Crystal record: ZnAl2O4 (Pnma)

ZnAl2O4 was built from BeAl2O4 (Pnma) by replacing Be by Zn.

How was it computed?
We optimised the atoms and lattice with plane-wave PBE in VASP, keeping the symmetry. For comparison we relaxed it with the machine-learned potential MACE-MPA-0.

Computing times, on virtual CPUs of a shared server
Method | k-points | One run
PBE (VASP) | 3×4×5 | 4 min on 2 CPUs
MACE-MPA-0 | n/a | 1 s on 1 CPU
One run is the wall time to compute the 28-atom cell from scratch, at fixed geometry with those k-points, plus any analysis of its bands, orbitals and charges, which differs between methods.

A machine-learned potential finds that this structure, once disturbed, distorts and gains at least 12 meV per atom.

Where are the atoms?
data_ZnAl2O4
_symmetry_space_group_name_H-M 'Pnma'
_symmetry_Int_Tables_number 62
_cell_length_a 9.449
_cell_length_b 5.868
_cell_length_c 4.893
_cell_angle_alpha 90
_cell_angle_beta 90
_cell_angle_gamma 90
loop_
_atom_site_label
_atom_site_fract_x
_atom_site_fract_y
_atom_site_fract_z
Zn1 0.3897 0.25 0.0369
O1 0.1586 0.0172 0.7569
O2 0.097 0.75 0.1502
O3 0.0812 0.25 0.248
Al1 0.2142 0.25 0.5248
Al2 0 0 0

Zn has 4 O at 1.90 to 2.09 Å.

What does the calculation predict?
Property | PBE | MACE-MPA-0
Band gap (eV) | 3.17 | n/a
Formation energy (eV/atom) | −2.478 | −2.628
Volume per atom (Å³) | 9.69 | 9.62
Harmonic-mean electron mass (m_e) | 0.327 | n/a
Harmonic-mean hole mass (m_e) | 1.64 | n/a

In PBE the gap is direct; the valence edge is mainly O p; the conduction edge is mainly O s, Zn s and Al s.

What has been measured?
A sample of this composition has been made, with a cell that fits Fd-3m (Tangcharoen et al., 2019).

What is known of its stability?
At 0 K, MACE-MPA-0 finds it unstable against strain.